Trigonal Hg2NCl from first principles

This crystal was modelled from Zn2NCl (R-3m; itself made from MgS by substitution) by replacing Zn by Hg.

VASP relaxed the cell in PBE, with PBE PAW potentials (N, Cl, Hg), a 520 eV cutoff, Gaussian smearing of 0.1 eV. A copy was also relaxed with the machine-learned potential PET-OMAD-S.

Computing times, on virtual CPUs of a shared Intel Xeon (Granite Rapids) server
Method | k-points | One run
PBE (VASP) | 13×13×13 | not given
r2SCAN (our DFT code) | 13×13×13 | 2.5 min on 1 CPU
HSE06 (our DFT code) | 7×7×7 | 2.9 min on 2 CPUs
PET-OMAD-S | n/a | under 1 s on 1 CPU
One run is the wall time to compute the 4-atom cell from scratch, at fixed geometry with those k-points, plus any analysis of its bands, orbitals and charges, which differs between methods.

A machine-learned potential finds that this structure, once disturbed, distorts and gains at least 214 meV per atom. The density of states is a broadened average over interpolated bands, and can be 20% or more from the value at the Fermi level itself. The Fermi velocity is from interpolated bands, which at times puts it 10 to 20% too low.

The crystal is trigonal (R-3m). Its primitive cell in extended XYZ format, in Å:
4
Lattice="-3.7119 0 0 1.856 -3.2146 0 1.856 1.0715 6.5749" pbc="T T T"
N 0 0 0
Cl 1.856 -1.072 3.287
Hg 0 0 5.357
Hg 0 -2.143 1.217

Property | Method and value
Formation energy (eV/atom) | PBE gives 0.615, PET-OMAD-S gives 0.498
Volume per atom (Å³) | PBE gives 19.61, PET-OMAD-S gives 18.10
Bulk modulus (GPa) | PET-OMAD-S gives 76
Density of states at E_F (states/eV per atom) | PBE gives 0.25
Mean Fermi velocity (10⁵ m/s) | PBE gives 3.0

It has no band gap in PBE.

At 0 K, PET-OMAD-S finds it unstable, with imaginary vibration at the zone centre (down to 170i cm⁻¹). In PBE it is unstable against its elements.